Relaxed structures: Mg2YIn3

In Mg2YIn3, one In atom in 18 (next to 4 In, 4 Mg and 4 Y) was replaced by Zn or Sn. All runs used one cell of 36 atoms, in which the atoms and the lattice relaxed.

Mg2YIn3 (C2/m), relaxed in r2SCAN:
{"group": "C2/m", "cell": {"a": 4.552, "b": 13.867, "c": 4.479, "beta": 90.05}, "sites": [["In", "2d", 0, 0.5, 0.5], ["In", "4h", 0, 0.17, 0.5], ["Mg", "4g", 0, 0.3264, 0], ["Y", "2a", 0, 0, 0]]}

Mg2YIn3 (C2/m), relaxed in PBEsol:
{"group": "C2/m", "cell": {"a": 4.515, "b": 13.789, "c": 4.43, "beta": 90.05}, "sites": [["In", "2d", 0, 0.5, 0.5], ["In", "4h", 0, 0.1696, 0.5], ["Mg", "4g", 0, 0.3278, 0], ["Y", "2a", 0, 0, 0]]}

Mg2YIn3 (C2/m), relaxed in HSE06:
{"group": "C2/m", "cell": {"a": 4.552, "b": 13.879, "c": 4.496, "beta": 90.04}, "sites": [["In", "2d", 0, 0.5, 0.5], ["In", "4h", 0, 0.1697, 0.5], ["Mg", "4g", 0, 0.327, 0], ["Y", "2a", 0, 0, 0]]}

Zn substituting for In (next to 4 In, 4 Mg and 4 Y) in Mg2YIn3 (C2/m), 1 in 18, relaxed in r2SCAN:
{"group": "C2/m", "cell": {"a": 13.616, "b": 13.855, "c": 10.008, "beta": 116.96}, "sites": [["In", "2a", 0, 0, 0], ["In", "4g", 0, 0.3302, 0], ["In", "4h", 0, 0.1695, 0.5], ["In", "4i", 0.1658, 0.5, 0.9991], ["In", "4i", 0.1666, 0, 0.4999], ["In", "8j", 0.1648, 0.3314, 0.5002], ["In", "8j", 0.1667, 0.1704, 0.9996], ["Mg", "8j", 0.0818, 0.3284, 0.7457], ["Mg", "8j", 0.0835, 0.174, 0.2506], ["Mg", "8j", 0.2497, 0.1742, 0.7491], ["Y", "4i", 0.0832, 0.5, 0.2523], ["Y", "4i", 0.0837, 0, 0.7506], ["Y", "4i", 0.2483, 0.5, 0.748], ["Zn", "2d", 0, 0.5, 0.5]]}

Zn substituting for In (next to 4 In, 4 Mg and 4 Y) in Mg2YIn3 (C2/m), 1 in 18, relaxed in PBEsol:
{"group": "C2/m", "cell": {"a": 13.496, "b": 13.771, "c": 9.91, "beta": 117.01}, "sites": [["In", "2a", 0, 0, 0], ["In", "4g", 0, 0.3306, 0], ["In", "4h", 0, 0.1691, 0.5], ["In", "4i", 0.1659, 0.5, 0.9992], ["In", "4i", 0.1665, 0, 0.4999], ["In", "8j", 0.1648, 0.3319, 0.5002], ["In", "8j", 0.1668, 0.17, 0.9997], ["Mg", "8j", 0.0817, 0.33, 0.7455], ["Mg", "8j", 0.0835, 0.1726, 0.2505], ["Mg", "8j", 0.2497, 0.1728, 0.7491], ["Y", "4i", 0.0833, 0.5, 0.2522], ["Y", "4i", 0.0837, 0, 0.7506], ["Y", "4i", 0.2483, 0.5, 0.7481], ["Zn", "2d", 0, 0.5, 0.5]]}

Zn substituting for In (next to 4 In, 4 Mg and 4 Y) in Mg2YIn3 (C2/m), 1 in 18, relaxed in HSE06:
{"group": "C2/m", "cell": {"a": 13.617, "b": 13.869, "c": 10.045, "beta": 116.87}, "sites": [["In", "2a", 0, 0, 0], ["In", "4g", 0, 0.3304, 0], ["In", "4h", 0, 0.1693, 0.5], ["In", "4i", 0.1659, 0.5, 0.9988], ["In", "4i", 0.1666, 0, 0.4999], ["In", "8j", 0.1648, 0.3316, 0.5002], ["In", "8j", 0.1666, 0.1701, 0.9996], ["Mg", "8j", 0.0819, 0.3291, 0.746], ["Mg", "8j", 0.0834, 0.1734, 0.2505], ["Mg", "8j", 0.2496, 0.1737, 0.7491], ["Y", "4i", 0.0836, 0.5, 0.2517], ["Y", "4i", 0.0837, 0, 0.7506], ["Y", "4i", 0.249, 0.5, 0.7485], ["Zn", "2d", 0, 0.5, 0.5]]}

Sn substituting for In (next to 4 In, 4 Mg and 4 Y) in Mg2YIn3 (C2/m), 1 in 18, relaxed in r2SCAN:
{"group": "C2/m", "cell": {"a": 13.645, "b": 13.921, "c": 10.017, "beta": 116.96}, "sites": [["In", "2a", 0, 0, 0], ["In", "4g", 0, 0.3302, 0], ["In", "4h", 0, 0.1695, 0.5], ["In", "4i", 0.1661, 0.5, 0.0006], ["In", "4i", 0.1672, 0, 0.4997], ["In", "8j", 0.1668, 0.3284, 0.4998], ["In", "8j", 0.1668, 0.1694, 0.0006], ["Mg", "8j", 0.0834, 0.3244, 0.7505], ["Mg", "8j", 0.084, 0.1723, 0.2499], ["Mg", "8j", 0.2491, 0.3274, 0.2497], ["Sn", "2d", 0, 0.5, 0.5], ["Y", "4i", 0.0816, 0.5, 0.2528], ["Y", "4i", 0.0833, 0, 0.7499], ["Y", "4i", 0.2463, 0.5, 0.7473]]}

Sn substituting for In (next to 4 In, 4 Mg and 4 Y) in Mg2YIn3 (C2/m), 1 in 18, relaxed in PBEsol:
{"group": "C2/m", "cell": {"a": 13.528, "b": 13.837, "c": 9.92, "beta": 116.98}, "sites": [["In", "2a", 0, 0, 0], ["In", "4g", 0, 0.3307, 0], ["In", "4h", 0, 0.1689, 0.5], ["In", "4i", 0.1662, 0.5, 0.0005], ["In", "4i", 0.1671, 0, 0.4997], ["In", "8j", 0.1667, 0.3291, 0.4998], ["In", "8j", 0.1668, 0.169, 0.0006], ["Mg", "8j", 0.0835, 0.3259, 0.7506], ["Mg", "8j", 0.0839, 0.171, 0.2499], ["Mg", "8j", 0.2492, 0.3288, 0.2497], ["Sn", "2d", 0, 0.5, 0.5], ["Y", "4i", 0.0817, 0.5, 0.2526], ["Y", "4i", 0.0833, 0, 0.75], ["Y", "4i", 0.2466, 0.5, 0.7474]]}

Sn substituting for In (next to 4 In, 4 Mg and 4 Y) in Mg2YIn3 (C2/m), 1 in 18, relaxed in HSE06:
{"group": "C2/m", "cell": {"a": 13.637, "b": 13.947, "c": 10.042, "beta": 116.87}, "sites": [["In", "2a", 0, 0, 0], ["In", "4g", 0, 0.3305, 0], ["In", "4h", 0, 0.1693, 0.5], ["In", "4i", 0.166, 0.5, 0.0005], ["In", "4i", 0.1673, 0, 0.4997], ["In", "8j", 0.1665, 0.3287, 0.4997], ["In", "8j", 0.1668, 0.1691, 0.0005], ["Mg", "8j", 0.0834, 0.325, 0.7504], ["Mg", "8j", 0.0841, 0.1716, 0.2502], ["Mg", "8j", 0.2491, 0.3281, 0.2499], ["Sn", "2d", 0, 0.5, 0.5], ["Y", "4i", 0.0815, 0.5, 0.2531], ["Y", "4i", 0.0833, 0, 0.7499], ["Y", "4i", 0.246, 0.5, 0.7471]]}
